Monoclinic Mg2SiTeSe3 from first principles

This crystal was modelled from Mg2GeSe4 (I-42m) by replacing Ge by Si, then replacing 25% of the Se by Te in an ordered pattern.

Method
The geometry is from r2SCAN (our DFT code, 500 eV cutoff) under symmetry constraints. Single-point runs followed with the hybrid HSE06 (VASP). Values from PBEsol (our DFT code) follow a separate relaxation.

Computing times, on virtual CPUs of a shared AMD EPYC server
Method | k-points | One run
r2SCAN (our DFT code) | 5×5×5 | 91 s on 1 CPU
PBEsol (our DFT code) | 5×5×5 | 55 s on 1 CPU
HSE06 (VASP) | 3×3×3 | not given
HSEsol+SOC (our DFT code) | 3×3×3 | 4.7 min on 2 CPUs
One run is the wall time to compute the 7-atom cell from scratch, at fixed geometry with those k-points, plus any analysis of its bands, orbitals and charges, which differs between methods.

Spin-orbit coupling is left out of the properties listed below, though the crystal holds Te.

Structure
data_Mg2SiTeSe3
_symmetry_space_group_name_H-M 'Cm'
_symmetry_Int_Tables_number 8
_cell_length_a 8.83
_cell_length_b 8.99
_cell_length_c 6.634
_cell_angle_alpha 90
_cell_angle_beta 129.75
_cell_angle_gamma 90
loop_
_atom_site_label
_atom_site_fract_x
_atom_site_fract_y
_atom_site_fract_z
Mg1 0.4917 0.2604 0.4886
Si1 0.0123 0 0.0087
Te1 0.653 0 0.7862
Se1 0.1175 0.2212 0.2289
Se2 0.1162 0 0.7701

Mg has 3 Se at 2.58 to 2.59 and 1 Te at 2.80 Å; Si has 3 Se at 2.28 and 1 Te at 2.50 Å.

Properties
Property | r2SCAN | HSE06 | PBEsol
Band gap (eV) | 2.74 | 3.25 | 2.28
Formation energy (eV/atom) | −0.932 | n/a | −0.749
Volume per atom (Å³) | 28.92 | n/a | 28.16
Mean static permittivity | 7.4 | n/a | 8.4
Bulk modulus (GPa) | n/a | n/a | 27
Harmonic-mean electron mass (m_e) | 0.764 | n/a | 0.759

In r2SCAN the gap is indirect; the valence edge is mainly Te p and Se p. HLE16 in the program VASP disagrees on the harmonic-mean electron mass, giving 1.214 m_e.

Stability
At 0 K, r2SCAN finds no imaginary vibration at the zone centre. Its r2SCAN energy of mixing from Mg2SiSe4 and Mg2SiTe4 in the I-42m structure is +9 meV/atom.